PdRuOs4 (Cmme)

PdRuOs4 was derived from RuFe2 (Fmmm; itself made from Fe by substitution) by making a 2 + 2 superlattice of Ru and Pd (001) planes ({110} on the underlying cubic axes), then replacing Fe by Os.

PBE: plane-wave DFT (VASP), gave the structure
MACE-MPA-0: machine-learned potential, relaxed for itself
r2SCAN: meta-GGA DFT (VASP), at the PBE geometry

Computing times, on virtual CPUs of a shared server
Method | k-points | One run
PBE (VASP) | 12×12×1 | 2.7 min on 16 CPUs
r2SCAN (VASP) | 12×12×1 | 34 min on 8 CPUs
MACE-MPA-0 | n/a | under 1 s on 1 CPU
One run is the wall time to compute the 12-atom cell from scratch, at fixed geometry with those k-points, plus any analysis of its bands, orbitals and charges, which differs between methods.

A machine-learned potential finds that this structure, once disturbed, distorts and gains at least 488 meV per atom. The density of states is a broadened average over interpolated bands, and can be 20% or more from the value at the Fermi level itself. The spins were started parallel, and another order may lie lower.

Method | Formation energy (eV/atom) | Spin moment per atom (μB) | Volume per atom (Å³) | Density of states within 0.4 eV of E_F (states/eV per atom)
PBE | 0.590 | 0.24 | 14.87 | 1.42
MACE-MPA-0 | 0.590 | n/a | 14.91 | n/a
r2SCAN | n/a | 0.57 | n/a | n/a

It has no band gap in PBE, and the states at the Fermi level are mainly Os d. With 16×16×2 k-points in place of 12×12×1, PBE gives a spin moment per atom of 0.27 μB. WC in the program Quantum ESPRESSO disagrees on the spin moment per atom, giving 0.00 μB.

At 0 K, MACE-MPA-0 finds it unstable, with imaginary vibration at the zone centre (down to 201i cm⁻¹). In PBE it is unstable against its elements.

The crystal is orthorhombic (Cmme). Its primitive cell in POSCAR format:
PdRuOs4
1.0
-2.6814 0.1608 0
1.1414 -2.4317 0
0 0 28.1509
Os Pd Ru
8 2 2
Direct
0.5 0.5 0.0853
0.5 0.5 0.5839
0 0 0.3379
0 0 0.8315
0 0 0.1647
0 0 0.6661
0.5 0.5 0.4185
0.5 0.5 0.9121
0 0 0.9985
0.5 0.5 0.2515
0 0 0.5015
0.5 0.5 0.7485